Relaxed structures: In5AlN6

The amount of Sn in In5AlN6 was varied, by putting it in place of one In atom (site 4 of 5) in cells of 36 and 12 atoms. In each cell the atoms and the lattice relaxed.

Sn substituting for In (site 4 of 5) in In5AlN6 (P3m1), 6.67% Sn, relaxed in PBEsol (GPAW):
{"group": "P31m", "cell": {"a": 5.994, "c": 16.945}, "sites": [["Al", "1a", 0, 0, 0.6701], ["Al", "2b", "1/3", "2/3", 0.6695], ["In", "1a", 0, 0, 0.9944], ["In", "2b", "1/3", "2/3", 0.3399], ["In", "2b", "1/3", "2/3", 0.9954], ["In", "3c", 0, 0.3321, 0.1656], ["In", "3c", 0, 0.3338, 0.8243], ["In", "3c", 0, 0.3341, 0.5112], ["N", "1a", 0, 0, 0.1222], ["N", "1a", 0, 0, 0.4621], ["N", "1a", 0, 0, 0.7805], ["N", "2b", "1/3", "2/3", 0.1238], ["N", "2b", "1/3", "2/3", 0.4662], ["N", "2b", "1/3", "2/3", 0.7799], ["N", "3c", 0, 0.3239, 0.2957], ["N", "3c", 0, 0.332, 0.6393], ["N", "3c", 0, 0.334, 0.9515], ["Sn", "1a", 0, 0, 0.3389]]}

Sn substituting for In (site 4 of 5) in In5AlN6 (P3m1), 20% Sn, relaxed in PBEsol (GPAW):
12
Lattice="3.4705 0 0 -1.7352 -3.0055 0 0 0 -17.0052" pbc="T T T"
N 1.735 -1.002 -14.936
In 0 -2.004 -14.217
N 0 -2.004 -11.958
Sn 1.735 -1.002 -11.21
N 1.735 -1.002 -9.094
In 0 -2.004 -8.288
N 0 -2.004 -6.123
Al 1.735 -1.002 -5.608
N 1.735 -1.002 -3.739
In 0 -2.004 -2.992
N 0 -2.004 -0.838
In 1.735 -1.002 -0.104
